Relaxed structures: Ga2O3

In Ga2O3, a fraction x of the Ga atoms was replaced by Gd. Every composition used one cell of 10 atoms with 4 of these sites, and the atoms and the lattice relaxed.

Ga2O3 (C2/m), relaxed in PBEsol (VASP):
{"group": "C2/m", "cell": {"a": 12.282, "b": 3.05, "c": 5.814, "beta": 103.72}, "sites": [["Ga", "4i", 0.0904, 0, 0.2951], ["Ga", "4i", 0.1587, 0.5, 0.8141], ["O", "4i", 0.0038, 0.5, 0.2441], ["O", "4i", 0.1652, 0, 0.6093], ["O", "4i", 0.1732, 0, 0.0628]]}

GdGa3O6 (C2/m), spin-polarized, unstable to distortion according to a learned potential, relaxed in PBEsol (VASP):
{"group": "C2/m", "cell": {"a": 11.135, "b": 3.366, "c": 6.997, "beta": 107.6}, "sites": [["Ga", "2a", 0, 0, 0], ["Ga", "4i", 0.2214, 0.5, 0.1786], ["Gd", "2d", 0, 0.5, 0.5], ["O", "4i", 0.0496, 0.5, 0.1951], ["O", "4i", 0.1395, 0, 0.6094], ["O", "4i", 0.177, 0, 0.0402]]}

GdGa3O6 (C2/m), spin-polarized, unstable to distortion according to a learned potential, relaxed in r2SCAN (VASP):
{"group": "C2/m", "cell": {"a": 11.137, "b": 3.372, "c": 7.015, "beta": 107.5}, "sites": [["Ga", "2a", 0, 0, 0], ["Ga", "4i", 0.221, 0.5, 0.1766], ["Gd", "2d", 0, 0.5, 0.5], ["O", "4i", 0.0494, 0.5, 0.1937], ["O", "4i", 0.1407, 0, 0.6106], ["O", "4i", 0.1768, 0, 0.0397]]}

GdGa3O6 (C2/m), spin-polarized, unstable to distortion according to a learned potential, relaxed in MS1 (VASP):
{"group": "C2/m", "cell": {"a": 11.136, "b": 3.383, "c": 7.049, "beta": 107.8}, "sites": [["Ga", "2a", 0, 0, 0], ["Ga", "4i", 0.2206, 0.5, 0.1775], ["Gd", "2d", 0, 0.5, 0.5], ["O", "4i", 0.05, 0.5, 0.1947], ["O", "4i", 0.1398, 0, 0.612], ["O", "4i", 0.1768, 0, 0.0417]]}

GdGaO3 (C2/m), spin-polarized, unstable to distortion according to a learned potential, relaxed in PBEsol (VASP):
{"group": "C2/m", "cell": {"a": 11.401, "b": 3.277, "c": 6.935, "beta": 102.37}, "sites": [["Ga", "4i", 0.1641, 0.5, 0.8603], ["Gd", "4i", 0.1229, 0, 0.3436], ["O", "4i", 0.0108, 0.5, 0.7125], ["O", "4i", 0.1617, 0, 0.0245], ["O", "4i", 0.2276, 0, 0.6632]]}

Gd2O3 (C2/m), spin-polarized, relaxed in PBEsol (VASP):
{"group": "C2/m", "cell": {"a": 6.415, "b": 3.707, "c": 5.834, "beta": 90.04}, "sites": [["Gd", "4i", 0.1669, 0, 0.2527], ["O", "2d", 0, 0.5, 0.5], ["O", "4i", 0.1667, 0, 0.8544]]}
